Relaxed structures: Mo2C

In Mo2C, one Mo atom in 18 was replaced by Ti or Ag. All runs used one cell of 27 atoms, in which the atoms and the lattice relaxed.

Ti substituting for Mo in Mo2C (P-31m), 1 in 18, relaxed in r2SCAN:
27
Lattice="2.6027 4.5137 -4.7568 2.6027 -4.5137 -4.7568 -5.2145 0 -4.7618" pbc="T T T"
Mo -1.749 -3.005 -10.685
Mo 0.884 -1.531 -10.682
Mo -1.741 0 -10.697
Mo 3.48 0 -10.722
Mo 0.884 1.531 -10.682
Mo -1.749 3.005 -10.685
C 0.013 0 -9.543
C 5.187 0 -9.51
Mo -0.877 -1.49 -8.329
Mo 1.725 0 -8.325
Mo -0.877 1.49 -8.329
C -0.008 -3.003 -7.15
C -0.008 3.003 -7.15
C -2.618 -1.508 -7.136
C 2.605 -1.504 -7.118
C -2.618 1.508 -7.136
C 2.605 1.504 -7.118
Mo 0.86 -1.522 -5.934
Mo -1.73 0 -5.95
Mo 0.86 1.522 -5.934
C 0 0 -4.756
Mo 1.71 -2.99 -3.592
Mo -0.869 -1.526 -3.587
Ti -3.451 0 -3.605
Mo 1.729 0 -3.562
Mo -0.869 1.526 -3.587
Mo 1.71 2.99 -3.592

Ti substituting for Mo in Mo2C (P-31m), 1 in 18, relaxed in PBEsol:
27
Lattice="2.5863 4.4847 -4.7339 2.5863 -4.4847 -4.7339 -5.1813 0 -4.7387" pbc="T T T"
Mo 3.455 0 -10.669
Mo -1.738 -2.99 -10.638
Mo 0.875 -1.517 -10.636
Mo -1.727 0 -10.647
Mo 0.875 1.517 -10.636
Mo -1.738 2.99 -10.638
C 0.012 0 -9.493
C 5.158 0 -9.463
Mo -0.869 -1.48 -8.287
Mo 1.716 0 -8.285
Mo -0.869 1.48 -8.287
C -0.007 -2.986 -7.115
C -2.601 -1.498 -7.103
C 2.587 -1.494 -7.085
C -2.601 1.498 -7.103
C 2.587 1.494 -7.085
C -0.007 2.986 -7.115
Mo 0.853 -1.509 -5.907
Mo -1.716 0 -5.926
Mo 0.853 1.509 -5.907
C -0.002 0 -4.733
Mo 1.703 -2.976 -3.57
Mo -0.862 -1.511 -3.564
Ti -3.434 0 -3.582
Mo -0.862 1.511 -3.564
Mo 1.703 2.976 -3.57
Mo 1.718 0 -3.545

Ti substituting for Mo in Mo2C (P-31m), 1 in 18, relaxed in HSE06:
27
Lattice="2.5853 4.4832 -4.7245 2.5853 -4.4832 -4.7245 -5.1801 0 -4.7297" pbc="T T T"
Mo 3.463 0 -10.654
Mo -1.739 -2.981 -10.611
Mo 0.879 -1.52 -10.61
Mo -1.725 0 -10.631
Mo 0.879 1.52 -10.61
Mo -1.739 2.981 -10.611
C 0.013 0 -9.48
C 5.152 0 -9.445
Mo -0.872 -1.478 -8.271
Mo 1.707 0 -8.264
Mo -0.872 1.478 -8.271
C -0.007 -2.981 -7.104
C -2.602 -1.497 -7.085
C 2.587 -1.495 -7.069
C -2.602 1.497 -7.085
C 2.587 1.495 -7.069
C -0.007 2.981 -7.104
Mo 0.854 -1.513 -5.895
Mo -1.718 0 -5.909
Mo 0.854 1.513 -5.895
C 0.001 0 -4.725
Mo 1.697 -2.967 -3.565
Mo -0.862 -1.518 -3.564
Ti -3.429 0 -3.58
Mo -0.862 1.518 -3.564
Mo 1.697 2.967 -3.565
Mo 1.714 0 -3.532

Ag substituting for Mo in Mo2C (P-31m), 1 in 18, relaxed in r2SCAN:
27
Lattice="2.5781 4.5258 -4.7695 2.5781 -4.5258 -4.7695 -5.2462 0 -4.8189" pbc="T T T"
Mo -1.848 -3.028 -10.784
Mo -1.786 0 -10.777
Mo 3.374 0 -10.833
Mo -1.848 3.028 -10.784
Mo 0.841 -1.603 -10.69
Mo 0.841 1.603 -10.69
C -0.014 0 -9.64
C 5.017 0 -9.594
Mo 1.687 0 -8.352
Mo -0.892 -1.454 -8.346
Mo -0.892 1.454 -8.346
C -2.673 -1.529 -7.196
C -2.673 1.529 -7.196
C -0.055 -2.935 -7.139
C 2.574 -1.492 -7.132
C 2.574 1.492 -7.132
C -0.055 2.935 -7.139
Mo -1.688 0 -6.091
Mo 0.866 -1.495 -5.913
Mo 0.866 1.495 -5.913
C -0.073 0 -4.731
Ag -3.419 0 -3.79
Mo 1.681 -2.984 -3.633
Mo -0.896 -1.566 -3.576
Mo 1.692 0 -3.565
Mo -0.896 1.566 -3.576
Mo 1.681 2.984 -3.633

Ag substituting for Mo in Mo2C (P-31m), 1 in 18, relaxed in PBEsol:
27
Lattice="2.5638 4.4923 -4.7504 2.5638 -4.4923 -4.7504 -5.2069 0 -4.794" pbc="T T T"
Mo 3.362 0 -10.771
Mo -1.826 -3.007 -10.736
Mo 0.84 -1.579 -10.655
Mo -1.767 0 -10.726
Mo 0.84 1.579 -10.655
Mo -1.826 3.007 -10.736
C -0.009 0 -9.588
C 5.014 0 -9.539
Mo -0.882 -1.446 -8.313
Mo 1.682 0 -8.318
Mo -0.882 1.446 -8.313
C -2.649 -1.514 -7.164
C -2.649 1.514 -7.164
C -0.049 -2.928 -7.119
C 2.559 -1.483 -7.103
C 2.559 1.483 -7.103
C -0.049 2.928 -7.119
Mo -1.684 0 -6.053
Mo 0.858 -1.486 -5.895
Mo 0.858 1.486 -5.895
C -0.062 0 -4.718
Ag -3.405 0 -3.751
Mo 1.671 -2.968 -3.611
Mo -0.884 -1.547 -3.56
Mo 1.69 0 -3.557
Mo -0.884 1.547 -3.56
Mo 1.671 2.968 -3.611

Ag substituting for Mo in Mo2C (P-31m), 1 in 18, relaxed in HSE06:
27
Lattice="2.5588 4.4972 -4.737 2.5588 -4.4972 -4.737 -5.2142 0 -4.7899" pbc="T T T"
Mo 3.354 0 -10.77
Mo -1.843 -3.01 -10.718
Mo -1.779 0 -10.715
Mo -1.843 3.01 -10.718
Mo 0.83 -1.594 -10.62
Mo 0.83 1.594 -10.62
C -0.017 0 -9.579
C 4.965 0 -9.537
Mo -0.891 -1.442 -8.289
Mo 1.673 0 -8.294
Mo -0.891 1.442 -8.289
C -0.054 -2.908 -7.092
C -2.659 -1.517 -7.147
C 2.554 -1.482 -7.085
C -2.659 1.517 -7.147
C 2.554 1.482 -7.085
C -0.054 2.908 -7.092
Mo -1.678 0 -6.055
Mo 0.863 -1.486 -5.876
Mo 0.863 1.486 -5.876
C -0.076 0 -4.701
Ag -3.415 0 -3.75
Mo 1.672 -2.964 -3.605
Mo -0.89 -1.562 -3.553
Mo -0.89 1.562 -3.553
Mo 1.672 2.964 -3.605
Mo 1.67 0 -3.534

Ag substituting for Mo in Mo2C (P-31m), 1 in 18, relaxed in HISS:
27
Lattice="2.549 4.4862 -4.7126 2.549 -4.4862 -4.7126 -5.1986 0 -4.7676" pbc="T T T"
Mo -1.837 -2.999 -10.663
Mo -1.777 0 -10.668
Mo 3.337 0 -10.724
Mo -1.837 2.999 -10.663
Mo 0.822 -1.591 -10.562
Mo 0.822 1.591 -10.562
C -0.021 0 -9.53
C 4.935 0 -9.503
Mo 1.666 0 -8.251
Mo -0.892 -1.442 -8.25
Mo -0.892 1.442 -8.25
C -0.054 -2.891 -7.052
C -2.653 -1.514 -7.11
C 2.545 -1.48 -7.053
C -2.653 1.514 -7.11
C 2.545 1.48 -7.053
C -0.054 2.891 -7.052
Mo -1.67 0 -6.03
Mo 0.864 -1.486 -5.843
Mo 0.864 1.486 -5.843
C -0.08 0 -4.673
Ag -3.41 0 -3.727
Mo 1.672 -2.955 -3.587
Mo 1.672 2.955 -3.587
Mo -0.891 -1.561 -3.537
Mo 1.657 0 -3.51
Mo -0.891 1.561 -3.537
